Computed properties of TaWV2Se8 (Imm2)

The starting structure is a calculated one, made by putting other elements into a structure from the Materials Project or the Crystallography Open Database and relaxing it with the learned potential PET-OMat.

How was it computed?
We optimised the atoms and lattice with plane-wave r2SCAN+D3(BJ) in our DFT code, keeping the symmetry. We then ran HLE17 (VASP) on the result. For comparison we relaxed it with rVV10 (our DFT code).

Computing times, on virtual CPUs of a shared AMD EPYC server
Method | k-points | One run
r2SCAN+D3(BJ) (our DFT code) | 10×10×10 | 3.8 min on 16 CPUs
r2SCAN+D3(BJ) (VASP) | 10×10×10 | not given
rVV10 (our DFT code) | 10×10×10 | 2.6 min on 8 CPUs
r2SCAN (our DFT code) | 10×10×10 | 8.6 min on 6 CPUs
HLE17 (VASP) | 10×10×10 | not given
One run is the wall time to compute the 12-atom cell from scratch, at fixed geometry with those k-points, plus any analysis of its bands, orbitals and charges, which differs between methods.

r2SCAN+D3(BJ) tends to overstate a metal's moments. HLE17 is the meta-GGA TPSS with its exchange raised by a quarter and its correlation halved, for band gaps. The density of states is a broadened average over interpolated bands, and can be 20% or more from the value at the Fermi level itself. The spins were started parallel.

Where are the atoms?
data_TaWV2Se8
_symmetry_space_group_name_H-M 'Imm2'
_symmetry_Int_Tables_number 44
_cell_length_a 3.361
_cell_length_b 25.394
_cell_length_c 5.825
_cell_angle_alpha 90
_cell_angle_beta 90
_cell_angle_gamma 90
loop_
_atom_site_label
_atom_site_fract_x
_atom_site_fract_y
_atom_site_fract_z
V1 0 0.2499 0.0019
Se1 0 0.0642 0.338
Se2 0 0.1882 0.6684
Se3 0 0.3119 0.6688
Se4 0 0.4335 0.3327
Ta1 0 0 0.9938
W1 0 0.5 0.0088

What does the calculation predict?
Property | r2SCAN+D3(BJ) | rVV10 | HLE17
Formation energy (eV/atom) | −0.797 | −0.614 | n/a
Spin moment per atom (μB) | 0.17 | 0.16 | 0.17
Volume per atom (Å³) | 20.71 | 21.46 | n/a
Density of states within 0.4 eV of E_F (states/eV per atom) | 0.34 | 0.47 | 0.39

It has no band gap in r2SCAN+D3(BJ), and the states at the Fermi level are mainly Ta d, W d and Se p.